Relaxed structures: Zr3N4

Biaxial strain was applied to Zr3N4 in the (001) plane. Positive strain is tensile. The atoms and the rest of the lattice relaxed, so that the only stress is the imposed one.

Zr3N4 (I-43d), -2% biaxial strain in the (001) plane, relaxed in HSE06:
{"group": "I-42d", "cell": {"a": 6.604, "c": 6.823}, "sites": [["N", "16e", 0.07, 0.1819, 0.8067], ["Zr", "4b", 0, 0, 0.5], ["Zr", "8d", 0.1213, 0.25, 0.125]]}

Zr3N4 (I-43d), -2% biaxial strain in the (001) plane, relaxed in PBEsol:
{"group": "I-42d", "cell": {"a": 6.569, "c": 6.799}, "sites": [["N", "16e", 0.0739, 0.1784, 0.8027], ["Zr", "4b", 0, 0, 0.5], ["Zr", "8d", 0.1219, 0.25, 0.125]]}

Zr3N4 (I-43d), -2% biaxial strain in the (001) plane, relaxed in r2SCAN:
{"group": "I-42d", "cell": {"a": 6.641, "c": 6.864}, "sites": [["N", "16e", 0.069, 0.1829, 0.8078], ["Zr", "4b", 0, 0, 0.5], ["Zr", "8d", 0.121, 0.25, 0.125]]}

Zr3N4 (I-43d), -2% biaxial strain in the (001) plane, relaxed in r2SCAN+SOC:
{"group": "I-42d", "cell": {"a": 6.639, "c": 6.865}, "sites": [["N", "16e", 0.069, 0.1829, 0.8078], ["Zr", "4b", 0, 0, 0.5], ["Zr", "8d", 0.121, 0.25, 0.125]]}

Zr3N4 (I-43d), -1% biaxial strain in the (001) plane, relaxed in HSE06:
{"group": "I-42d", "cell": {"a": 6.671, "c": 6.778}, "sites": [["N", "16e", 0.0681, 0.1827, 0.8078], ["Zr", "4b", 0, 0, 0.5], ["Zr", "8d", 0.1229, 0.25, 0.125]]}

Zr3N4 (I-43d), -1% biaxial strain in the (001) plane, relaxed in PBEsol:
{"group": "I-42d", "cell": {"a": 6.636, "c": 6.75}, "sites": [["N", "16e", 0.0725, 0.1786, 0.8033], ["Zr", "4b", 0, 0, 0.5], ["Zr", "8d", 0.1233, 0.25, 0.125]]}

Zr3N4 (I-43d), -1% biaxial strain in the (001) plane, relaxed in r2SCAN:
{"group": "I-42d", "cell": {"a": 6.708, "c": 6.819}, "sites": [["N", "16e", 0.067, 0.1839, 0.809], ["Zr", "4b", 0, 0, 0.5], ["Zr", "8d", 0.1227, 0.25, 0.125]]}

Zr3N4 (I-43d), -1% biaxial strain in the (001) plane, relaxed in r2SCAN+SOC:
{"group": "I-42d", "cell": {"a": 6.707, "c": 6.82}, "sites": [["N", "16e", 0.067, 0.1839, 0.8089], ["Zr", "4b", 0, 0, 0.5], ["Zr", "8d", 0.1227, 0.25, 0.125]]}

Zr3N4 (I-43d), +1% biaxial strain in the (001) plane, relaxed in HSE06:
{"group": "I-42d", "cell": {"a": 6.806, "c": 6.696}, "sites": [["N", "16e", 0.0637, 0.1857, 0.8104], ["Zr", "4b", 0, 0, 0.5], ["Zr", "8d", 0.1279, 0.25, 0.125]]}

Zr3N4 (I-43d), +1% biaxial strain in the (001) plane, relaxed in PBEsol:
{"group": "I-42d", "cell": {"a": 6.77, "c": 6.658}, "sites": [["N", "16e", 0.0691, 0.1799, 0.8051], ["Zr", "4b", 0, 0, 0.5], ["Zr", "8d", 0.1271, 0.25, 0.125]]}

Zr3N4 (I-43d), +1% biaxial strain in the (001) plane, relaxed in r2SCAN:
{"group": "I-42d", "cell": {"a": 6.844, "c": 6.736}, "sites": [["N", "16e", 0.0624, 0.1871, 0.8117], ["Zr", "4b", 0, 0, 0.5], ["Zr", "8d", 0.1281, 0.25, 0.125]]}

Zr3N4 (I-43d), +1% biaxial strain in the (001) plane, relaxed in r2SCAN+SOC:
{"group": "I-42d", "cell": {"a": 6.842, "c": 6.737}, "sites": [["N", "16e", 0.0624, 0.1871, 0.8117], ["Zr", "4b", 0, 0, 0.5], ["Zr", "8d", 0.128, 0.25, 0.125]]}

Zr3N4 (I-43d), +2% biaxial strain in the (001) plane, relaxed in HSE06:
{"group": "I-42d", "cell": {"a": 6.873, "c": 6.659}, "sites": [["N", "16e", 0.0612, 0.1882, 0.8121], ["Zr", "4b", 0, 0, 0.5], ["Zr", "8d", 0.1319, 0.25, 0.125]]}

Zr3N4 (I-43d), +2% biaxial strain in the (001) plane, relaxed in PBEsol:
{"group": "I-42d", "cell": {"a": 6.837, "c": 6.614}, "sites": [["N", "16e", 0.067, 0.1811, 0.8061], ["Zr", "4b", 0, 0, 0.5], ["Zr", "8d", 0.1299, 0.25, 0.125]]}

Zr3N4 (I-43d), +2% biaxial strain in the (001) plane, relaxed in r2SCAN:
{"group": "I-42d", "cell": {"a": 6.912, "c": 6.699}, "sites": [["N", "16e", 0.0599, 0.1897, 0.8135], ["Zr", "4b", 0, 0, 0.5], ["Zr", "8d", 0.1323, 0.25, 0.125]]}

Zr3N4 (I-43d), +2% biaxial strain in the (001) plane, relaxed in r2SCAN+SOC:
{"group": "I-42d", "cell": {"a": 6.91, "c": 6.7}, "sites": [["N", "16e", 0.06, 0.1896, 0.8135], ["Zr", "4b", 0, 0, 0.5], ["Zr", "8d", 0.1322, 0.25, 0.125]]}

Zr3N4 (I-43d), +2% biaxial strain in the (001) plane, other dimensions held, relaxed in HSE06:
{"group": "I-42d", "cell": {"a": 6.873, "c": 6.738}, "sites": [["N", "16e", 0.06, 0.1899, 0.814], ["Zr", "4b", 0, 0, 0.5], ["Zr", "8d", 0.1299, 0.25, 0.125]]}

Zr3N4 (I-43d), +2% biaxial strain in the (001) plane, other dimensions held, relaxed in PBEsol:
{"group": "I-42d", "cell": {"a": 6.837, "c": 6.703}, "sites": [["N", "16e", 0.0658, 0.1833, 0.8081], ["Zr", "4b", 0, 0, 0.5], ["Zr", "8d", 0.1283, 0.25, 0.125]]}

Zr3N4 (I-43d), +2% biaxial strain in the (001) plane, other dimensions held, relaxed in r2SCAN:
{"group": "I-42d", "cell": {"a": 6.912, "c": 6.776}, "sites": [["N", "16e", 0.0587, 0.1912, 0.8153], ["Zr", "4b", 0, 0, 0.5], ["Zr", "8d", 0.13, 0.25, 0.125]]}

Zr3N4 (I-43d), +2% biaxial strain in the (001) plane, other dimensions held, relaxed in r2SCAN+SOC:
{"group": "I-42d", "cell": {"a": 6.91, "c": 6.775}, "sites": [["N", "16e", 0.0588, 0.1912, 0.8153], ["Zr", "4b", 0, 0, 0.5], ["Zr", "8d", 0.1302, 0.25, 0.125]]}
